Relaxed structures: NbRhCo4

One point defect at a time was put into NbRhCo4: Co vacancy; Nb-on-Co antisite; N interstitial. The perfect cell has 24 atoms. Its lattice was held, and the atoms relaxed.

NbRhCo4 (F-43m), spin-polarized, relaxed in r2SCAN:
{"group": "F-43m", "cell": {"a": 6.674}, "sites": [["Co", "16e", 0.1249, 0.1249, 0.3751], ["Nb", "4a", 0, 0, 0], ["Rh", "4d", 0.25, 0.25, 0.75]]}

A neutral Co vacancy in NbRhCo4 (F-43m), 24-atom cell, spin-polarized, relaxed in r2SCAN:
{"group": "R3m", "cell": {"a": 9.438, "c": 11.559}, "sites": [["Co", "9b", 0.0816, 0.1632, 0.7834], ["Co", "9b", 0.1644, 0.0822, 0.4678], ["Co", "9b", 0.1672, 0.3343, 0.9572], ["Co", "18c", 0.0003, 0.2515, 0.1245], ["Nb", "3a", 0, 0, 0.9983], ["Nb", "9b", 0.0004, 0.5002, 0.0008], ["Rh", "3a", 0, 0, 0.2499], ["Rh", "9b", 0.1694, 0.3387, 0.5842]]}

A neutral Co vacancy in NbRhCo4 (F-43m), 24-atom cell, spin-polarized, relaxed in PBEsol:
{"group": "R3m", "cell": {"a": 9.328, "c": 11.425}, "sites": [["Co", "9b", 0.082, 0.164, 0.7825], ["Co", "9b", 0.1625, 0.0813, 0.4691], ["Co", "9b", 0.1673, 0.3346, 0.9573], ["Co", "18c", 0.0818, 0.4149, 0.7911], ["Nb", "3a", 0, 0, 0.9995], ["Nb", "9b", 0.0027, 0.5013, 0.0006], ["Rh", "3a", 0, 0, 0.2476], ["Rh", "9b", 0.1694, 0.3389, 0.5846]]}

A neutral Nb-on-Co antisite in NbRhCo4 (F-43m), 24-atom cell, spin-polarized, relaxed in r2SCAN:
{"group": "R3m", "cell": {"a": 9.438, "c": 11.559}, "sites": [["Co", "9b", 0.0036, 0.5018, 0.6243], ["Co", "9b", 0.0844, 0.1687, 0.7963], ["Co", "9b", 0.1702, 0.0851, 0.4525], ["Co", "18c", 0.0838, 0.4169, 0.792], ["Nb", "3a", 0, 0, 0.0013], ["Nb", "3a", 0, 0, 0.6232], ["Nb", "9b", 0.0126, 0.5063, 0.002], ["Rh", "3a", 0, 0, 0.249], ["Rh", "9b", 0.0009, 0.5005, 0.2497]]}

A neutral Nb-on-Co antisite in NbRhCo4 (F-43m), 24-atom cell, spin-polarized, relaxed in PBEsol:
{"group": "R3m", "cell": {"a": 9.328, "c": 11.425}, "sites": [["Co", "9b", 0.007, 0.5035, 0.6242], ["Co", "9b", 0.0846, 0.1691, 0.793], ["Co", "9b", 0.1685, 0.0842, 0.4527], ["Co", "18c", 0.0843, 0.4169, 0.7934], ["Nb", "3a", 0, 0, 0.0018], ["Nb", "3a", 0, 0, 0.6207], ["Nb", "9b", 0.0157, 0.5079, 0.0028], ["Rh", "3a", 0, 0, 0.2496], ["Rh", "9b", 0.1683, 0.3366, 0.5832]]}

A neutral N interstitial in NbRhCo4 (F-43m), 24-atom cell, spin-polarized, relaxed in r2SCAN:
25
Lattice="0 6.6738 0 0 0 6.6738 6.6738 0 0" pbc="T T T"
Nb 0.197 6.612 0.081
Co 4.248 5.811 0.663
Co 0.853 2.406 0.778
Co 5.884 4.057 0.845
Co 2.55 0.765 0.943
Rh 5.009 1.621 1.673
Rh 1.699 4.927 1.662
Co 4.153 4.14 2.43
Co 5.841 5.771 2.446
Co 0.791 0.783 2.547
Co 2.475 2.465 2.478
Nb 6.671 3.232 3.277
Nb 3.324 6.619 3.252
Co 4.156 2.44 4.048
Co 0.849 5.74 4.109
Co 5.774 0.707 4.196
Co 2.507 4.126 4.153
Rh 5.005 4.746 4.871
Rh 1.595 1.635 4.969
Co 3.875 1.019 5.805
Co 5.826 2.44 5.807
Co 0.84 4.077 5.815
Co 2.46 5.818 5.824
N 5.18 6.481 5.756
Nb 3.33 3.325 6.661

A neutral N interstitial in NbRhCo4 (F-43m), 24-atom cell, spin-polarized, relaxed in PBEsol:
25
Lattice="0 6.596 0 0 0 6.596 6.596 0 0" pbc="T T T"
Nb 0.209 6.551 0.096
Co 4.248 5.748 0.62
Co 0.849 2.366 0.763
Co 5.818 3.986 0.855
Co 2.547 0.715 0.957
Rh 4.964 1.605 1.648
Rh 1.681 4.874 1.644
Co 2.465 2.456 2.435
Co 4.089 4.132 2.394
Co 5.796 5.72 2.414
Co 0.791 0.805 2.531
Nb 3.267 6.53 3.236
Nb 6.59 3.203 3.262
Co 4.112 2.426 3.991
Co 5.686 0.694 4.136
Co 2.469 4.067 4.104
Co 0.84 5.69 4.064
Rh 4.926 4.684 4.808
Rh 1.56 1.626 4.911
Co 3.821 0.972 5.707
Co 5.739 2.406 5.749
N 5.122 6.402 5.661
Co 0.809 4.03 5.751
Co 2.427 5.734 5.781
Nb 3.27 3.274 6.581
